Relaxed structures: Sr3Au9Ag2

One point defect at a time was put into Sr3Au9Ag2: Sr vacancy (16-fold site); Ag-on-Au antisite (8-fold site); B interstitial. The perfect cell has 28 atoms. Its lattice was held, and the atoms relaxed.

Sr3Au9Ag2 (C2/m), relaxed in PBEsol:
{"group": "C2/m", "cell": {"a": 14.28, "b": 9.83, "c": 4.546, "beta": 108.39}, "sites": [["Ag", "4h", 0, 0.3076, 0.5], ["Au", "2b", 0, 0.5, 0], ["Au", "8j", 0.1249, 0.2808, 0.1243], ["Au", "8j", 0.1685, 0.1378, 0.6679], ["Sr", "2a", 0, 0, 0], ["Sr", "4i", 0.1989, 0.5, 0.6994]]}

A neutral Sr vacancy (16-fold site) in Sr3Au9Ag2 (C2/m), 28-atom cell, relaxed in PBEsol:
27
Lattice="-2.2834 4.9151 -6.7789 -2.2834 -4.9151 -6.7789 -9.0921 0 -0.0139" pbc="T T T"
Sr -9.114 0 -13.491
Au -11.348 -1.356 -11.289
Au -11.348 1.356 -11.289
Au -6.891 -1.359 -11.222
Au -6.891 1.359 -11.222
Sr -4.558 0 -9.489
Au -6.846 -2.161 -8.475
Au -11.359 -2.125 -8.509
Au -11.359 2.125 -8.509
Au -6.846 2.161 -8.475
Ag -9.113 -1.752 -6.855
Ag -9.113 1.752 -6.855
Ag -4.542 -1.895 -6.77
Au -6.769 0 -6.817
Au -2.334 0 -6.75
Ag -4.542 1.895 -6.77
Au -2.275 -2.197 -5.085
Au -6.842 -2.121 -5.114
Au -6.842 2.121 -5.114
Au -2.275 2.197 -5.085
Sr -9.115 0 -4.09
Sr -4.533 0 -4.074
Au -6.824 -1.366 -2.302
Au -2.268 -1.36 -2.27
Au -6.824 1.366 -2.302
Au -2.268 1.36 -2.27
Sr -9.08 0 -0.03

A neutral Sr vacancy (16-fold site) in Sr3Au9Ag2 (C2/m), 28-atom cell, relaxed in r2SCAN:
27
Lattice="-2.2983 4.9612 -6.8878 -2.2983 -4.9612 -6.8878 -9.1652 0 -0.0096" pbc="T T T"
Sr -9.181 0 -13.7
Au -11.437 -1.359 -11.53
Au -6.934 -1.361 -11.465
Au -11.437 1.359 -11.53
Au -6.934 1.361 -11.465
Sr -4.585 0 -9.685
Au -11.447 -2.134 -8.663
Au -11.447 2.134 -8.663
Au -6.897 -2.161 -8.644
Au -6.897 2.161 -8.644
Ag -9.177 -1.698 -6.981
Ag -9.177 1.698 -6.981
Ag -4.579 -1.866 -6.879
Au -6.805 0 -6.924
Au -2.361 0 -6.86
Ag -4.579 1.866 -6.879
Au -6.896 -2.121 -5.165
Au -6.896 2.121 -5.165
Au -2.288 -2.195 -5.147
Au -2.288 2.195 -5.147
Sr -9.188 0 -4.104
Sr -4.569 0 -4.091
Au -6.879 -1.367 -2.269
Au -6.879 1.367 -2.269
Au -2.287 -1.361 -2.246
Au -2.287 1.361 -2.246
Sr -9.157 0 -0.016

A neutral Ag-on-Au antisite (8-fold site) in Sr3Au9Ag2 (C2/m), 28-atom cell, relaxed in PBEsol:
{"group": "C2/m", "cell": {"a": 14.306, "b": 9.83, "c": 9.092, "beta": 108.7}, "sites": [["Ag", "2d", 0, 0.5, 0.5], ["Ag", "8j", 0.0002, 0.3093, 0.2501], ["Au", "2b", 0, 0.5, 0], ["Au", "8j", 0.1244, 0.2819, 0.5623], ["Au", "8j", 0.1253, 0.2808, 0.063], ["Au", "8j", 0.1673, 0.1379, 0.8335], ["Au", "8j", 0.1683, 0.1378, 0.3347], ["Sr", "2a", 0, 0, 0], ["Sr", "2c", 0, 0, 0.5], ["Sr", "4i", 0.2, 0.5, 0.3484], ["Sr", "4i", 0.2005, 0.5, 0.8513]]}

A neutral Ag-on-Au antisite (8-fold site) in Sr3Au9Ag2 (C2/m), 28-atom cell, relaxed in r2SCAN:
{"group": "C2/m", "cell": {"a": 14.522, "b": 9.922, "c": 9.165, "beta": 108.51}, "sites": [["Ag", "2d", 0, 0.5, 0.5], ["Ag", "8j", 0.0002, 0.3129, 0.2505], ["Au", "2b", 0, 0.5, 0], ["Au", "8j", 0.1262, 0.2837, 0.5631], ["Au", "8j", 0.1266, 0.282, 0.0636], ["Au", "8j", 0.1635, 0.1371, 0.8314], ["Au", "8j", 0.1643, 0.137, 0.3327], ["Sr", "2a", 0, 0, 0], ["Sr", "2c", 0, 0, 0.5], ["Sr", "4i", 0.2027, 0.5, 0.3496], ["Sr", "4i", 0.2033, 0.5, 0.853]]}

A neutral B interstitial in Sr3Au9Ag2 (C2/m), 28-atom cell, relaxed in PBEsol:
29
Lattice="-2.2834 4.9151 -6.7789 -2.2834 -4.9151 -6.7789 -9.0921 0 -0.0139" pbc="T T T"
Au -11.324 -1.194 -11.368
Au -6.9 1.153 -11.329
Au -6.671 -1.536 -10.993
Au -11.121 1.483 -11.016
Sr -9.006 -0.075 -9.372
Sr -4.459 0.027 -9.363
Au -11.262 -2.29 -8.824
Au -6.696 2.203 -8.688
Au -11.359 2.278 -8.347
Au -6.811 -2.128 -8.241
Ag -8.901 2.085 -6.867
Sr -11.288 -4.855 -6.775
Ag -4.403 -2.156 -6.847
Au -11.294 0.072 -6.82
Au -6.746 0.193 -6.794
Sr -6.767 4.825 -6.784
Ag -9.113 -2.137 -6.726
B -11.307 -1.971 -6.745
Ag -4.589 2.084 -6.724
Au -6.705 -2.124 -5.331
Au -2.142 2.262 -5.272
Au -6.782 2.195 -4.904
Au -2.248 -2.297 -4.665
Sr -4.492 -0.073 -4.215
Sr -9.043 0.038 -4.202
Au -6.81 -1.525 -2.581
Au -2.385 1.535 -2.6
Au -6.616 1.166 -2.254
Au -2.176 -1.127 -2.16
